Relaxed structures: Ir2CoZn

Films of Ir2CoZn with (11-20) faces were cut to different thicknesses. Each has the bulk's composition, and bare surfaces. Indices refer to the conventional cell of the ordered crystal (R3m). The in-plane lattice was held at the bulk's, and all atoms relaxed.

The (11-20) surface of Ir2CoZn (R3m), 4.0 Å film, spin-polarized, relaxed in PBEsol:
12
Lattice="8.5027 -0.0001 0 -0.851 4.581 0 0 0 15.6901" pbc="T T F"
Zn 3.955 1.453 6.43
Ir 6.343 0.553 6.611
Ir 1.306 4.109 6.605
Co -0.424 2.308 6.711
Ir 1.763 1.815 7.845
Ir 5.887 2.822 7.845
Zn 3.544 3.719 7.845
Co -0.818 4.576 7.845
Co -0.424 2.308 8.979
Ir 6.343 0.553 9.079
Ir 1.306 4.109 9.085
Zn 3.955 1.453 9.26

The (11-20) surface of Ir2CoZn (R3m), 5.4 Å film, spin-polarized, relaxed in PBEsol:
16
Lattice="8.5027 -0.0001 0 -0.851 4.581 0 0 0 17.0351" pbc="T T F"
Zn 3.962 1.425 6.379
Ir 6.356 0.548 6.721
Ir 1.269 4.122 6.689
Co -0.409 2.309 6.781
Ir 1.788 1.837 7.711
Ir 5.873 2.793 7.693
Zn 3.546 3.748 7.67
Co 0.006 0.015 7.843
Co -0.419 2.306 9.192
Ir 6.299 0.503 9.342
Ir 1.362 4.127 9.324
Zn 3.971 1.458 9.365
Co 0.017 0.018 10.254
Ir 1.694 1.832 10.346
Ir 5.931 2.838 10.314
Zn 3.536 3.716 10.657

The (11-20) surface of Ir2CoZn (R3m), 6.7 Å film, spin-polarized, relaxed in PBEsol:
20
Lattice="8.5027 -0.0001 0 -0.851 4.581 0 0 0 18.3801" pbc="T T F"
Zn 3.968 1.42 6.405
Ir 6.388 0.523 6.639
Ir 1.244 4.144 6.634
Co -0.431 2.316 6.777
Zn 3.548 3.738 7.594
Ir 1.75 1.86 7.794
Ir 5.888 2.762 7.802
Co -0.832 4.578 7.923
Ir 6.31 0.416 9.19
Zn 3.973 1.569 9.19
Co -0.427 2.305 9.19
Ir 1.373 4.18 9.19
Co -0.832 4.578 10.457
Ir 1.75 1.86 10.587
Ir 5.888 2.762 10.578
Zn 3.548 3.738 10.786
Co -0.431 2.316 11.603
Ir 6.388 0.523 11.741
Ir 1.244 4.144 11.746
Zn 3.968 1.42 11.975

The (11-20) surface of Ir2CoZn (R3m), 8.1 Å film, spin-polarized, relaxed in PBEsol:
24
Lattice="8.5027 -0.0001 0 -0.851 4.581 0 0 0 19.7252" pbc="T T F"
Zn 3.965 1.42 6.409
Ir 6.38 0.527 6.621
Ir 1.24 4.146 6.614
Co 8.071 2.31 6.821
Zn 3.547 3.729 7.56
Ir 1.748 1.853 7.849
Co 0.01 0.001 7.899
Ir 5.895 2.77 7.856
Ir 6.329 0.441 9.179
Zn 3.977 1.536 9.213
Co -0.417 2.299 9.226
Ir 1.344 4.163 9.178
Co 0.009 0.009 10.499
Ir 1.77 1.873 10.547
Ir 5.903 2.732 10.546
Zn 3.551 3.826 10.513
Co -0.416 2.292 11.826
Ir 6.32 0.479 11.869
Ir 1.323 4.143 11.876
Zn 3.972 1.438 12.166
Co 8.497 0.019 12.904
Ir 1.666 1.856 13.111
Ir 5.954 2.818 13.104
Zn 3.54 3.71 13.316
